Relaxed structures: GaAl5P2As4

One point defect at a time was put into GaAl5P2As4: Al vacancy (site 4 of 5); Al-on-P antisite (next to 4 Al). The perfect cell has 48 atoms. Its lattice was held, and the atoms relaxed.

A neutral Al vacancy (site 4 of 5) in GaAl5P2As4 (P3m1), 48-atom cell, spin-polarized, relaxed in r2SCAN:
{"group": "P3m1", "cell": {"a": 7.931, "c": 19.433}, "sites": [["Al", "1a", 0, 0, 0.8332], ["Al", "1b", "1/3", "2/3", 0.0046], ["Al", "1c", "2/3", "1/3", 0.1643], ["Al", "1c", "2/3", "1/3", 0.6648], ["Al", "3d", 0.1667, 0.3334, 0.1654], ["Al", "3d", 0.1672, 0.3343, 0.6635], ["Al", "3d", 0.3324, 0.1662, 0.4959], ["Al", "3d", 0.3329, 0.1664, 0.0042], ["Al", "3d", 0.5, 0, 0.8344], ["As", "1a", 0, 0, 0.9601], ["As", "1b", "1/3", "2/3", 0.6202], ["As", "1c", "2/3", "1/3", 0.291], ["As", "1c", "2/3", "1/3", 0.7914], ["As", "3d", 0.0002, 0.5001, 0.961], ["As", "3d", 0.1668, 0.3336, 0.2921], ["As", "3d", 0.1673, 0.3346, 0.7907], ["As", "3d", 0.3333, 0.1667, 0.622], ["Ga", "1a", 0, 0, 0.3363], ["Ga", "3d", 0.0005, 0.5002, 0.3383], ["P", "1a", 0, 0, 0.4576], ["P", "1b", "1/3", "2/3", 0.127], ["P", "3d", 0.3326, 0.1663, 0.1266], ["P", "3d", 0.5048, 0.0095, 0.4576]]}

A neutral Al vacancy (site 4 of 5) in GaAl5P2As4 (P3m1), 48-atom cell, spin-polarized, relaxed in PBEsol:
{"group": "P3m1", "cell": {"a": 7.923, "c": 19.403}, "sites": [["Al", "1a", 0, 0, 0.83], ["Al", "1b", "1/3", "2/3", 0.0052], ["Al", "1c", "2/3", "1/3", 0.1662], ["Al", "1c", "2/3", "1/3", 0.6646], ["Al", "3d", 0.0006, 0.5003, 0.8341], ["Al", "3d", 0.1667, 0.3333, 0.1663], ["Al", "3d", 0.1719, 0.3438, 0.6605], ["Al", "3d", 0.332, 0.166, 0.0043], ["Al", "3d", 0.3349, 0.1674, 0.4959], ["As", "1a", 0, 0, 0.9582], ["As", "1b", "1/3", "2/3", 0.6041], ["As", "1c", "2/3", "1/3", 0.2942], ["As", "1c", "2/3", "1/3", 0.7915], ["As", "3d", 0.0005, 0.5002, 0.9612], ["As", "3d", 0.1668, 0.3337, 0.2933], ["As", "3d", 0.1685, 0.3371, 0.7885], ["As", "3d", 0.3326, 0.1663, 0.6223], ["Ga", "1a", 0, 0, 0.3378], ["Ga", "3d", 0.0027, 0.5014, 0.3409], ["P", "1a", 0, 0, 0.4589], ["P", "1b", "1/3", "2/3", 0.1279], ["P", "3d", 0.0006, 0.5003, 0.4609], ["P", "3d", 0.3328, 0.1664, 0.1273]]}

A neutral Al-on-P antisite (next to 4 Al) in GaAl5P2As4 (P3m1), 48-atom cell, spin-polarized, relaxed in r2SCAN:
{"group": "P3m1", "cell": {"a": 7.931, "c": 19.433}, "sites": [["Al", "1a", 0, 0, 0.1225], ["Al", "1a", 0, 0, 0.4957], ["Al", "1a", 0, 0, 0.9945], ["Al", "1b", "1/3", "2/3", 0.1665], ["Al", "1b", "1/3", "2/3", 0.6633], ["Al", "1c", "2/3", "1/3", 0.834], ["Al", "3d", 0, 0.5, 0.003], ["Al", "3d", 0.0012, 0.5006, 0.4965], ["Al", "3d", 0.1685, 0.3369, 0.8321], ["Al", "3d", 0.3334, 0.1667, 0.6649], ["Al", "3d", 0.352, 0.176, 0.1702], ["As", "1a", 0, 0, 0.6219], ["As", "1b", "1/3", "2/3", 0.2924], ["As", "1b", "1/3", "2/3", 0.7876], ["As", "1c", "2/3", "1/3", 0.9605], ["As", "3d", 0.1695, 0.3389, 0.9574], ["As", "3d", 0.3334, 0.1667, 0.7909], ["As", "3d", 0.3384, 0.1692, 0.2951], ["As", "3d", 0.5001, 0.0002, 0.622], ["Ga", "1c", "2/3", "1/3", 0.3424], ["Ga", "3d", 0.1669, 0.3339, 0.3363], ["P", "1c", "2/3", "1/3", 0.4622], ["P", "3d", 0.0023, 0.5011, 0.1261], ["P", "3d", 0.1668, 0.3336, 0.4579]]}

A neutral Al-on-P antisite (next to 4 Al) in GaAl5P2As4 (P3m1), 48-atom cell, spin-polarized, relaxed in PBEsol:
{"group": "P3m1", "cell": {"a": 7.923, "c": 19.403}, "sites": [["Al", "1a", 0, 0, 0.8341], ["Al", "1b", "1/3", "2/3", 0.1228], ["Al", "1b", "1/3", "2/3", 0.4954], ["Al", "1b", "1/3", "2/3", 0.9946], ["Al", "1c", "2/3", "1/3", 0.1666], ["Al", "1c", "2/3", "1/3", 0.6629], ["Al", "3d", 0.1573, 0.3145, 0.1701], ["Al", "3d", 0.1666, 0.3333, 0.6649], ["Al", "3d", 0.3332, 0.1666, 0.0034], ["Al", "3d", 0.3348, 0.1674, 0.4961], ["Al", "3d", 0.502, 0.0039, 0.8322], ["As", "1a", 0, 0, 0.9607], ["As", "1b", "1/3", "2/3", 0.6216], ["As", "1c", "2/3", "1/3", 0.2925], ["As", "1c", "2/3", "1/3", 0.7873], ["As", "3d", 0.1639, 0.3278, 0.2951], ["As", "3d", 0.1667, 0.3334, 0.7909], ["As", "3d", 0.333, 0.1665, 0.6217], ["As", "3d", 0.5029, 0.0059, 0.9576], ["Ga", "1a", 0, 0, 0.3428], ["Ga", "3d", 0.5002, 0.0003, 0.3361], ["P", "1a", 0, 0, 0.4625], ["P", "3d", 0.3358, 0.1679, 0.1262], ["P", "3d", 0.5001, 0.0002, 0.4577]]}
